Relaxed structures: TiIrPtNi

In TiIrPtNi, every Ti atom was replaced by Zr, Hf or Ta. Each began in the structure of TiIrPtNi, and the atoms and the lattice relaxed within its symmetry.

TiIrPtNi (Pmmm), relaxed in PBEsol (our DFT code):
{"group": "Pmmm", "cell": {"a": 3.652, "b": 3.788, "c": 3.883}, "sites": [["Ir", "1f", 0.5, 0.5, 0], ["Ni", "1g", 0, 0.5, 0.5], ["Pt", "1d", 0.5, 0, 0.5], ["Ti", "1a", 0, 0, 0]]}

TiIrPtNi (Pmmm), relaxed in LDA (VASP):
{"group": "Pmmm", "cell": {"a": 3.627, "b": 3.768, "c": 3.863}, "sites": [["Ir", "1f", 0.5, 0.5, 0], ["Ni", "1g", 0, 0.5, 0.5], ["Pt", "1d", 0.5, 0, 0.5], ["Ti", "1a", 0, 0, 0]]}

TiIrPtNi (Pmmm), relaxed in r2SCAN+rVV10 (our DFT code) (doubtful: the cells may be in different spin or electronic states, so their differences needn't come from the stated change):
{"group": "Pmmm", "cell": {"a": 3.645, "b": 3.801, "c": 3.898}, "sites": [["Ir", "1f", 0.5, 0.5, 0], ["Ni", "1g", 0, 0.5, 0.5], ["Pt", "1d", 0.5, 0, 0.5], ["Ti", "1a", 0, 0, 0]]}

TiIrPtNi (Pmmm), relaxed in rMS-RPBEl (VASP) (doubtful: the cells may be in different spin or electronic states, so their differences needn't come from the stated change):
{"group": "Pmmm", "cell": {"a": 3.662, "b": 3.803, "c": 3.891}, "sites": [["Ir", "1f", 0.5, 0.5, 0], ["Ni", "1g", 0, 0.5, 0.5], ["Pt", "1d", 0.5, 0, 0.5], ["Ti", "1a", 0, 0, 0]]}

ZrIrPtNi (Pmmm), spin-polarized, relaxed in PBEsol (our DFT code):
{"group": "Pmmm", "cell": {"a": 3.839, "b": 3.871, "c": 3.954}, "sites": [["Ir", "1f", 0.5, 0.5, 0], ["Ni", "1g", 0, 0.5, 0.5], ["Pt", "1d", 0.5, 0, 0.5], ["Zr", "1a", 0, 0, 0]]}

ZrIrPtNi (Pmmm), spin-polarized, relaxed in LDA (VASP):
{"group": "Pmmm", "cell": {"a": 3.821, "b": 3.851, "c": 3.933}, "sites": [["Ir", "1f", 0.5, 0.5, 0], ["Ni", "1g", 0, 0.5, 0.5], ["Pt", "1d", 0.5, 0, 0.5], ["Zr", "1a", 0, 0, 0]]}

ZrIrPtNi (Pmmm), spin-polarized, relaxed in r2SCAN+rVV10 (our DFT code) (doubtful: the cells may be in different spin or electronic states, so their differences needn't come from the stated change):
{"group": "Pmmm", "cell": {"a": 3.829, "b": 3.874, "c": 4.001}, "sites": [["Ir", "1f", 0.5, 0.5, 0], ["Ni", "1g", 0, 0.5, 0.5], ["Pt", "1d", 0.5, 0, 0.5], ["Zr", "1a", 0, 0, 0]]}

ZrIrPtNi (Pmmm), spin-polarized, relaxed in rMS-RPBEl (VASP) (doubtful: the cells may be in different spin or electronic states, so their differences needn't come from the stated change):
{"group": "Pmmm", "cell": {"a": 3.845, "b": 3.87, "c": 3.992}, "sites": [["Ir", "1f", 0.5, 0.5, 0], ["Ni", "1g", 0, 0.5, 0.5], ["Pt", "1d", 0.5, 0, 0.5], ["Zr", "1a", 0, 0, 0]]}

ZrIrPtNi (Pmmm), spin-polarized, relaxed in HSE06 (our DFT code) (doubtful: the cells may be in different spin or electronic states, so their differences needn't come from the stated change):
{"group": "Pmmm", "cell": {"a": 3.785, "b": 3.946, "c": 4.041}, "sites": [["Ir", "1f", 0.5, 0.5, 0], ["Ni", "1g", 0, 0.5, 0.5], ["Pt", "1d", 0.5, 0, 0.5], ["Zr", "1a", 0, 0, 0]]}

HfIrPtNi (Pmmm), spin-polarized, relaxed in LDA (VASP):
{"group": "Pmmm", "cell": {"a": 3.788, "b": 3.841, "c": 3.92}, "sites": [["Hf", "1a", 0, 0, 0], ["Ir", "1f", 0.5, 0.5, 0], ["Ni", "1g", 0, 0.5, 0.5], ["Pt", "1d", 0.5, 0, 0.5]]}

HfIrPtNi (Pmmm), spin-polarized, relaxed in r2SCAN+rVV10 (our DFT code) (doubtful: the cells may be in different spin or electronic states, so their differences needn't come from the stated change):
{"group": "Pmmm", "cell": {"a": 3.8, "b": 3.865, "c": 3.989}, "sites": [["Hf", "1a", 0, 0, 0], ["Ir", "1f", 0.5, 0.5, 0], ["Ni", "1g", 0, 0.5, 0.5], ["Pt", "1d", 0.5, 0, 0.5]]}

HfIrPtNi (Pmmm), spin-polarized, relaxed in rMS-RPBEl (VASP) (doubtful: the cells may be in different spin or electronic states, so their differences needn't come from the stated change):
{"group": "Pmmm", "cell": {"a": 3.809, "b": 3.858, "c": 3.976}, "sites": [["Hf", "1a", 0, 0, 0], ["Ir", "1f", 0.5, 0.5, 0], ["Ni", "1g", 0, 0.5, 0.5], ["Pt", "1d", 0.5, 0, 0.5]]}

HfIrPtNi (Pmmm), spin-polarized, relaxed in HSE06 (our DFT code) (doubtful: the cells may be in different spin or electronic states, so their differences needn't come from the stated change):
{"group": "Pmmm", "cell": {"a": 3.774, "b": 3.942, "c": 4.028}, "sites": [["Hf", "1a", 0, 0, 0], ["Ir", "1f", 0.5, 0.5, 0], ["Ni", "1g", 0, 0.5, 0.5], ["Pt", "1d", 0.5, 0, 0.5]]}

TaIrPtNi (Pmmm), relaxed in PBEsol (our DFT code):
{"group": "Pmmm", "cell": {"a": 3.763, "b": 3.802, "c": 3.938}, "sites": [["Ir", "1f", 0.5, 0.5, 0], ["Ni", "1g", 0, 0.5, 0.5], ["Pt", "1d", 0.5, 0, 0.5], ["Ta", "1a", 0, 0, 0]]}

TaIrPtNi (Pmmm), relaxed in LDA (VASP):
{"group": "Pmmm", "cell": {"a": 3.745, "b": 3.784, "c": 3.922}, "sites": [["Ir", "1f", 0.5, 0.5, 0], ["Ni", "1g", 0, 0.5, 0.5], ["Pt", "1d", 0.5, 0, 0.5], ["Ta", "1a", 0, 0, 0]]}

TaIrPtNi (Pmmm), relaxed in r2SCAN+rVV10 (our DFT code):
{"group": "Pmmm", "cell": {"a": 3.759, "b": 3.807, "c": 3.947}, "sites": [["Ir", "1f", 0.5, 0.5, 0], ["Ni", "1g", 0, 0.5, 0.5], ["Pt", "1d", 0.5, 0, 0.5], ["Ta", "1a", 0, 0, 0]]}

TaIrPtNi (Pmmm), relaxed in rMS-RPBEl (VASP):
{"group": "Pmmm", "cell": {"a": 3.771, "b": 3.805, "c": 3.939}, "sites": [["Ir", "1f", 0.5, 0.5, 0], ["Ni", "1g", 0, 0.5, 0.5], ["Pt", "1d", 0.5, 0, 0.5], ["Ta", "1a", 0, 0, 0]]}

TaIrPtNi (Pmmm), relaxed in HSE06 (our DFT code):
{"group": "Pmmm", "cell": {"a": 3.752, "b": 3.805, "c": 3.962}, "sites": [["Ir", "1f", 0.5, 0.5, 0], ["Ni", "1g", 0, 0.5, 0.5], ["Pt", "1d", 0.5, 0, 0.5], ["Ta", "1a", 0, 0, 0]]}

HfIrPtNi (Pmmm), held on the lattice of TiIrPtNi, spin-polarized, relaxed in r2SCAN (our DFT code):
{"group": "Pmmm", "cell": {"a": 3.657, "b": 3.812, "c": 3.91}, "sites": [["Hf", "1a", 0, 0, 0], ["Ir", "1f", 0.5, 0.5, 0], ["Ni", "1g", 0, 0.5, 0.5], ["Pt", "1d", 0.5, 0, 0.5]]}

HfIrPtNi (Pmmm), held on the lattice of TiIrPtNi, spin-polarized, relaxed in PBEsol (our DFT code):
{"group": "Pmmm", "cell": {"a": 3.652, "b": 3.788, "c": 3.883}, "sites": [["Hf", "1a", 0, 0, 0], ["Ir", "1f", 0.5, 0.5, 0], ["Ni", "1g", 0, 0.5, 0.5], ["Pt", "1d", 0.5, 0, 0.5]]}

HfIrPtNi (Pmmm), held on the lattice of TiIrPtNi, spin-polarized, relaxed in LDA (VASP):
{"group": "Pmmm", "cell": {"a": 3.627, "b": 3.768, "c": 3.863}, "sites": [["Hf", "1a", 0, 0, 0], ["Ir", "1f", 0.5, 0.5, 0], ["Ni", "1g", 0, 0.5, 0.5], ["Pt", "1d", 0.5, 0, 0.5]]}

HfIrPtNi (Pmmm), held on the lattice of TiIrPtNi, spin-polarized, relaxed in r2SCAN+rVV10 (our DFT code):
{"group": "Pmmm", "cell": {"a": 3.645, "b": 3.801, "c": 3.898}, "sites": [["Hf", "1a", 0, 0, 0], ["Ir", "1f", 0.5, 0.5, 0], ["Ni", "1g", 0, 0.5, 0.5], ["Pt", "1d", 0.5, 0, 0.5]]}

HfIrPtNi (Pmmm), held on the lattice of TiIrPtNi, spin-polarized, relaxed in rMS-RPBEl (VASP):
{"group": "Pmmm", "cell": {"a": 3.662, "b": 3.803, "c": 3.891}, "sites": [["Hf", "1a", 0, 0, 0], ["Ir", "1f", 0.5, 0.5, 0], ["Ni", "1g", 0, 0.5, 0.5], ["Pt", "1d", 0.5, 0, 0.5]]}

HfIrPtNi (Pmmm), held on the lattice of TiIrPtNi, spin-polarized, relaxed in HSE06 (our DFT code):
{"group": "Pmmm", "cell": {"a": 3.648, "b": 3.817, "c": 3.878}, "sites": [["Hf", "1a", 0, 0, 0], ["Ir", "1f", 0.5, 0.5, 0], ["Ni", "1g", 0, 0.5, 0.5], ["Pt", "1d", 0.5, 0, 0.5]]}
